Relaxed structures: YZrMo4

One point defect at a time was put into YZrMo4: Y vacancy; Y-on-Zr antisite; Mo vacancy. The perfect cell has 24 atoms. Its lattice was held, and the atoms relaxed.

YZrMo4 (F-43m), relaxed in r2SCAN (our DFT code):
{"group": "F-43m", "cell": {"a": 7.69}, "sites": [["Mo", "16e", 0.1251, 0.1251, 0.3749], ["Y", "4a", 0, 0, 0], ["Zr", "4d", 0.25, 0.25, 0.75]]}

YZrMo4 (F-43m), relaxed in PBEsol (our DFT code):
{"group": "F-43m", "cell": {"a": 7.62}, "sites": [["Mo", "16e", 0.125, 0.125, 0.375], ["Y", "4a", 0, 0, 0], ["Zr", "4d", 0.25, 0.25, 0.75]]}

YZrMo4 (F-43m), relaxed in r2SCAN+D3(BJ)-ATM (our DFT code):
{"group": "F-43m", "cell": {"a": 7.668}, "sites": [["Mo", "16e", 0.1251, 0.1251, 0.3749], ["Y", "4a", 0, 0, 0], ["Zr", "4d", 0.25, 0.25, 0.75]]}

YZrMo4 (F-43m), relaxed in rMS-RPBEl (VASP):
{"group": "F-43m", "cell": {"a": 7.686}, "sites": [["Mo", "16e", 0.125, 0.125, 0.375], ["Y", "4a", 0, 0, 0], ["Zr", "4d", 0.25, 0.25, 0.75]]}

A neutral Y vacancy in YZrMo4 (F-43m), 24-atom cell, relaxed in r2SCAN (our DFT code):
{"group": "P-43m", "cell": {"a": 7.69}, "sites": [["Mo", "4e", 0.3731, 0.3731, 0.3731], ["Mo", "12i", 0.1231, 0.1231, 0.3717], ["Y", "3c", 0, 0.5, 0.5], ["Zr", "4e", 0.2483, 0.2483, 0.7517]]}

A neutral Y vacancy in YZrMo4 (F-43m), 24-atom cell, relaxed in PBEsol (our DFT code):
{"group": "P-43m", "cell": {"a": 7.62}, "sites": [["Mo", "4e", 0.3735, 0.3735, 0.3735], ["Mo", "12i", 0.1232, 0.1232, 0.3719], ["Y", "3c", 0, 0.5, 0.5], ["Zr", "4e", 0.2474, 0.2474, 0.7526]]}

A neutral Y vacancy in YZrMo4 (F-43m), 24-atom cell, relaxed in r2SCAN+D3(BJ)-ATM (our DFT code):
{"group": "P-43m", "cell": {"a": 7.668}, "sites": [["Mo", "4e", 0.3731, 0.3731, 0.3731], ["Mo", "12i", 0.123, 0.123, 0.3715], ["Y", "3c", 0, 0.5, 0.5], ["Zr", "4e", 0.2481, 0.2481, 0.7519]]}

A neutral Y vacancy in YZrMo4 (F-43m), 24-atom cell, relaxed in rMS-RPBEl (VASP):
{"group": "P-43m", "cell": {"a": 7.686}, "sites": [["Mo", "4e", 0.3733, 0.3733, 0.3733], ["Mo", "12i", 0.123, 0.123, 0.3718], ["Y", "3c", 0, 0.5, 0.5], ["Zr", "4e", 0.2472, 0.2472, 0.7528]]}

A neutral Y-on-Zr antisite in YZrMo4 (F-43m), 24-atom cell, relaxed in r2SCAN (our DFT code):
{"group": "P-43m", "cell": {"a": 7.69}, "sites": [["Mo", "4e", 0.1237, 0.1237, 0.1237], ["Mo", "12i", 0.1223, 0.3731, 0.3731], ["Y", "1b", 0.5, 0.5, 0.5], ["Y", "4e", 0.2499, 0.2499, 0.7501], ["Zr", "3d", 0, 0, 0.5]]}

A neutral Y-on-Zr antisite in YZrMo4 (F-43m), 24-atom cell, relaxed in PBEsol (our DFT code):
{"group": "P-43m", "cell": {"a": 7.62}, "sites": [["Mo", "4e", 0.1239, 0.1239, 0.1239], ["Mo", "12i", 0.1224, 0.3732, 0.3732], ["Y", "1b", 0.5, 0.5, 0.5], ["Y", "4e", 0.25, 0.25, 0.75], ["Zr", "3d", 0, 0, 0.5]]}

A neutral Y-on-Zr antisite in YZrMo4 (F-43m), 24-atom cell, relaxed in r2SCAN+D3(BJ)-ATM (our DFT code):
{"group": "P-43m", "cell": {"a": 7.668}, "sites": [["Mo", "4e", 0.1238, 0.1238, 0.1238], ["Mo", "12i", 0.1224, 0.3732, 0.3732], ["Y", "1b", 0.5, 0.5, 0.5], ["Y", "4e", 0.2499, 0.2499, 0.7501], ["Zr", "3d", 0, 0, 0.5]]}

A neutral Y-on-Zr antisite in YZrMo4 (F-43m), 24-atom cell, relaxed in rMS-RPBEl (VASP):
{"group": "P-43m", "cell": {"a": 7.686}, "sites": [["Mo", "4e", 0.1238, 0.1238, 0.1238], ["Mo", "12i", 0.1222, 0.373, 0.373], ["Y", "1b", 0.5, 0.5, 0.5], ["Y", "4e", 0.25, 0.25, 0.75], ["Zr", "3d", 0, 0, 0.5]]}

A neutral Mo vacancy in YZrMo4 (F-43m), 24-atom cell, relaxed in r2SCAN (our DFT code):
{"group": "R3m", "cell": {"a": 10.875, "c": 13.319}, "sites": [["Mo", "9b", 0.0811, 0.1623, 0.7949], ["Mo", "9b", 0.1595, 0.0797, 0.4553], ["Mo", "9b", 0.1671, 0.3342, 0.9595], ["Mo", "18c", 0.0004, 0.2521, 0.1253], ["Y", "3a", 0, 0, 0.0031], ["Y", "9b", 0.1696, 0.3393, 0.3313], ["Zr", "3a", 0, 0, 0.2519], ["Zr", "9b", 0.1717, 0.3434, 0.5817]]}

A neutral Mo vacancy in YZrMo4 (F-43m), 24-atom cell, relaxed in PBEsol (our DFT code):
{"group": "R3m", "cell": {"a": 10.776, "c": 13.198}, "sites": [["Mo", "9b", 0.0811, 0.1622, 0.7923], ["Mo", "9b", 0.1599, 0.0799, 0.4576], ["Mo", "9b", 0.1671, 0.3343, 0.9593], ["Mo", "18c", 0.0003, 0.2522, 0.1253], ["Y", "3a", 0, 0, 0.0021], ["Y", "9b", 0.1688, 0.3376, 0.3317], ["Zr", "3a", 0, 0, 0.2524], ["Zr", "9b", 0.1715, 0.3431, 0.5819]]}

A neutral Mo vacancy in YZrMo4 (F-43m), 24-atom cell, relaxed in r2SCAN+D3(BJ)-ATM (our DFT code):
{"group": "R3m", "cell": {"a": 10.844, "c": 13.281}, "sites": [["Mo", "9b", 0.0812, 0.1623, 0.7941], ["Mo", "9b", 0.1595, 0.0797, 0.456], ["Mo", "9b", 0.1671, 0.3342, 0.9595], ["Mo", "18c", 0.0004, 0.2521, 0.1253], ["Y", "3a", 0, 0, 0.0027], ["Y", "9b", 0.1695, 0.3391, 0.3314], ["Zr", "3a", 0, 0, 0.2521], ["Zr", "9b", 0.1715, 0.343, 0.5818]]}

A neutral Mo vacancy in YZrMo4 (F-43m), 24-atom cell, relaxed in rMS-RPBEl (VASP):
{"group": "R3m", "cell": {"a": 10.87, "c": 13.313}, "sites": [["Mo", "9b", 0.0813, 0.1626, 0.7942], ["Mo", "9b", 0.16, 0.08, 0.4559], ["Mo", "9b", 0.1671, 0.3342, 0.9594], ["Mo", "18c", 0.0003, 0.2521, 0.1253], ["Y", "3a", 0, 0, 0.0027], ["Y", "9b", 0.1695, 0.339, 0.3314], ["Zr", "3a", 0, 0, 0.2522], ["Zr", "9b", 0.1716, 0.3432, 0.5817]]}
